Relaxed structures: GaAlN2

The outermost plane of Al on both faces of a (100) film of GaAlN2 was replaced by Sc, In or Sb. The film has 24 atoms in its cell. They relaxed, at the in-plane lattice that an earlier step gave it.

A (100) film of GaAlN2, about 10 Å thick ({11-20} on the underlying hexagonal axes), relaxed in PBE (VASP):
24
Lattice="5.4948 0 0 0 5.1363 0 0 0 20.9295" pbc="T T F"
N 2.28 0.644 6.445
N 0.437 3.276 6.559
Ga 2.114 2.471 6.673
Al 0.646 5.05 6.738
Ga 3.242 0.023 8.008
N 5.091 0.683 8.086
Al 5.045 2.598 8.053
N 3.258 3.194 8.062
Al 0.453 0.02 9.69
N 2.259 0.612 9.655
Ga 2.274 2.587 9.686
N 0.402 3.238 9.676
Ga 3.221 0.019 11.244
Al 5.041 2.588 11.239
N 5.093 0.67 11.253
N 3.236 3.181 11.275
N 0.403 3.251 12.844
Al 0.449 0.03 12.876
N 2.237 0.626 12.867
Ga 2.252 2.592 12.922
Al 4.849 2.482 14.192
Ga 3.381 5.039 14.257
N 5.058 0.708 14.371
N 3.215 3.212 14.484

A (100) film of GaAlN2, about 10 Å thick ({11-20} on the underlying hexagonal axes), with Sc for the outermost Al, relaxed in PBE (VASP):
24
Lattice="5.4948 0 0 0 5.1363 0 0 0 21.0385" pbc="T T F"
Sc 0.392 0.065 6.359
N 2.345 0.621 6.447
N 0.406 3.18 6.546
Ga 2.124 2.461 6.758
Ga 3.206 0.022 8.082
Al 5.04 2.591 8.126
N 3.247 3.195 8.129
N 5.061 0.677 8.181
Al 0.44 0.015 9.726
N 2.242 0.615 9.712
N 0.401 3.234 9.722
Ga 2.264 2.586 9.757
Ga 3.231 0.018 11.282
N 5.094 0.666 11.316
Al 5.055 2.583 11.312
N 3.253 3.183 11.326
Al 0.455 0.023 12.912
N 2.248 0.627 12.91
N 0.434 3.245 12.857
Ga 2.288 2.59 12.956
Ga 3.371 5.029 14.28
N 5.089 0.612 14.492
N 3.149 3.189 14.592
Sc 5.102 2.634 14.68

A (100) film of GaAlN2, about 10 Å thick ({11-20} on the underlying hexagonal axes), with In for the outermost Al, relaxed in PBE (VASP):
24
Lattice="5.4948 0 0 0 5.1363 0 0 0 21.0385" pbc="T T F"
N 2.526 0.659 6.367
In 0.515 5.121 6.437
N 0.417 3.021 6.489
Ga 2.203 2.464 6.701
Ga 3.218 0.048 8.089
Al 5.045 2.597 8.113
N 3.259 3.227 8.118
N 5.034 0.714 8.242
N 2.237 0.64 9.717
Ga 2.272 2.611 9.741
N 0.41 3.261 9.707
Al 0.442 0.034 9.757
Ga 3.223 0.043 11.297
N 5.084 0.693 11.332
Al 5.053 2.602 11.281
N 3.258 3.208 11.321
N 0.461 3.282 12.797
Al 0.45 0.029 12.926
N 2.236 0.659 12.92
Ga 2.276 2.616 12.949
Ga 3.292 5.032 14.338
N 5.078 0.452 14.55
In 4.98 2.553 14.601
N 2.968 3.227 14.671

A (100) film of GaAlN2, about 10 Å thick ({11-20} on the underlying hexagonal axes), with Sb for the outermost Al, relaxed in PBE (VASP):
24
Lattice="5.4948 0 0 0 5.1363 0 0 0 21.0385" pbc="T T F"
Sb 0.327 0.062 6.159
N 2.303 0.627 6.493
N 0.478 3.208 6.641
Ga 2.174 2.466 6.766
Ga 3.189 0.013 8.089
N 5.053 0.675 8.138
N 3.28 3.195 8.143
Al 5.063 2.593 8.152
Al 0.442 0.004 9.702
N 2.238 0.611 9.713
Ga 2.274 2.579 9.757
N 0.412 3.227 9.757
Ga 3.221 0.011 11.282
N 5.083 0.659 11.281
Al 5.053 2.573 11.337
N 3.257 3.179 11.325
Al 0.432 0.025 12.886
N 2.215 0.627 12.896
Ga 2.305 2.581 12.95
N 0.442 3.243 12.9
Ga 3.32 5.034 14.273
N 5.017 0.64 14.398
N 3.191 3.195 14.546
Sb 5.168 2.63 14.88
